Relaxed structures: Sn2SSe2Te

One point defect at a time was put into Sn2SSe2Te: S vacancy; Te-on-Se antisite (site 2 of 2); Te vacancy. The perfect cell has 24 atoms. Its lattice was held, and the atoms relaxed.

Sn2SSe2Te (P3m1), relaxed in PBE+D3(BJ) (VASP):
{"group": "P3m1", "cell": {"a": 3.854, "c": 11.993}, "sites": [["S", "1b", "1/3", "2/3", 0.7364], ["Se", "1a", 0, 0, 0.5142], ["Se", "1c", "2/3", "1/3", 0.2476], ["Sn", "1b", "1/3", "2/3", 0.3818], ["Sn", "1c", "2/3", "1/3", 0.8555], ["Te", "1a", 0, 0, 0.0145]]}

A neutral S vacancy in Sn2SSe2Te (P3m1), 24-atom cell, relaxed in PBE+D3(BJ) (VASP):
23
Lattice="7.7089 0 0 -3.8545 6.6761 0 0 0 11.9931" pbc="T T T"
Te 6.011 2.592 0.334
Sn 0.044 4.829 1.264
Sn 4.01 4.3 1.662
Sn 1.672 1.208 2.234
S 1.919 5.54 2.854
Sn 6.177 1.442 3.141
S -1.786 5.391 3.099
S 3.705 2.357 3.378
Se 1.771 3.336 5.729
Se 5.79 3.294 5.713
Se -0.021 6.621 5.708
Se 3.799 6.618 5.73
Sn 3.792 2.184 7.226
Sn -1.96 5.543 7.322
Sn -0.08 2.2 7.359
Sn 1.862 5.513 7.37
Se 1.865 1.123 8.86
Se 5.712 1.051 8.933
Se 3.86 4.331 8.884
Se -0.094 4.446 8.991
Te -3.33 6.333 11.542
Te 2.052 3.712 11.553
Te 3.261 0.515 11.811

A neutral Te-on-Se antisite (site 2 of 2) in Sn2SSe2Te (P3m1), 24-atom cell, relaxed in PBE+D3(BJ) (VASP):
{"group": "P3m1", "cell": {"a": 7.709, "c": 11.993}, "sites": [["S", "1c", "2/3", "1/3", 0.2642], ["S", "3d", 0.1686, 0.3372, 0.2624], ["Se", "1b", "1/3", "2/3", 0.7561], ["Se", "3d", 0.0007, 0.5004, 0.4883], ["Se", "3d", 0.3341, 0.167, 0.7551], ["Sn", "1b", "1/3", "2/3", 0.1406], ["Sn", "1c", "2/3", "1/3", 0.6196], ["Sn", "3d", 0.1679, 0.3358, 0.6212], ["Sn", "3d", 0.3341, 0.1671, 0.1442], ["Te", "1a", 0, 0, 0.4681], ["Te", "1a", 0, 0, 0.9859], ["Te", "3d", 0.5011, 0.0022, 0.9841]]}

A neutral Te vacancy in Sn2SSe2Te (P3m1), 24-atom cell, relaxed in PBE+D3(BJ) (VASP):
{"group": "P3m1", "cell": {"a": 7.709, "c": 11.993}, "sites": [["S", "1c", "2/3", "1/3", 0.2537], ["S", "3d", 0.1635, 0.327, 0.264], ["Se", "1a", 0, 0, 0.4869], ["Se", "1b", "1/3", "2/3", 0.7497], ["Se", "3d", 0.3256, 0.1628, 0.7575], ["Se", "3d", 0.5033, 0.0066, 0.489], ["Sn", "1b", "1/3", "2/3", 0.1532], ["Sn", "1c", "2/3", "1/3", 0.6283], ["Sn", "3d", 0.1666, 0.3331, 0.6186], ["Sn", "3d", 0.3383, 0.1692, 0.1387], ["Te", "3d", 0.0176, 0.5088, 0.9797]]}
